Relaxed structures: SnGe5N8

The amount of Ga in SnGe5N8 was varied, by putting it in place of one Ge atom (4-fold site) in cells of 28 and 14 atoms. In each cell the atoms and the lattice relaxed.

Ga substituting for Ge (4-fold site) in SnGe5N8 (R-3m), 10% Ga, spin-polarized, relaxed in PBE (VASP):
28
Lattice="-5.1855 -2.9938 0 5.1855 -2.9938 0 -1.7285 -2.9938 9.8399" pbc="T T T"
Ge 2.586 -4.479 0
Ge 0.013 -2.994 0
Ge 2.586 -1.509 0
N 1.729 -2.994 1.043
N -0.896 -4.435 1.126
N -3.393 -2.994 1.126
N -0.896 -1.552 1.126
Ge 0 -5.988 1.821
Sn -1.729 -2.994 2.476
Ga 1.728 -2.994 3.109
N 0 -5.988 3.802
N 2.64 -4.573 3.831
N -2.545 -4.408 3.831
N -0.095 -2.994 3.831
Ge -0.874 -4.474 4.907
Ge -3.437 -2.994 4.907
Ge -0.874 -1.514 4.907
N -1.663 -5.988 6.041
N 0.831 -4.548 6.041
N -4.354 -4.434 6.041
N -1.728 -2.994 6.076
Ge -3.457 -5.988 6.72
Sn 0 -5.988 7.373
Ge -1.728 -2.994 8.016
N -0.836 -7.436 8.705
N -3.457 -5.988 8.731
N 1.673 -5.988 8.705
N -0.836 -4.539 8.705

Ga substituting for Ge (4-fold site) in SnGe5N8 (R-3m), 20% Ga, spin-polarized, relaxed in PBE (VASP):
14
Lattice="-5.1943 -2.9989 0 -5.1943 2.9989 0 3.4629 0 -4.9377" pbc="T T T"
N -2.629 -1.445 -3.81
N -5.131 0 -3.81
N 0 0 -3.846
N -2.629 1.445 -3.81
Ge -6.926 0 -3.114
Sn -3.463 0 -2.463
Ga 0 0 -1.837
N -4.285 -1.423 -1.108
N -6.926 0 -1.117
N -1.819 0 -1.108
N -4.285 1.423 -1.108
Ge -2.613 -1.472 -0.01
Ge -5.163 0 -0.01
Ge -2.613 1.472 -0.01
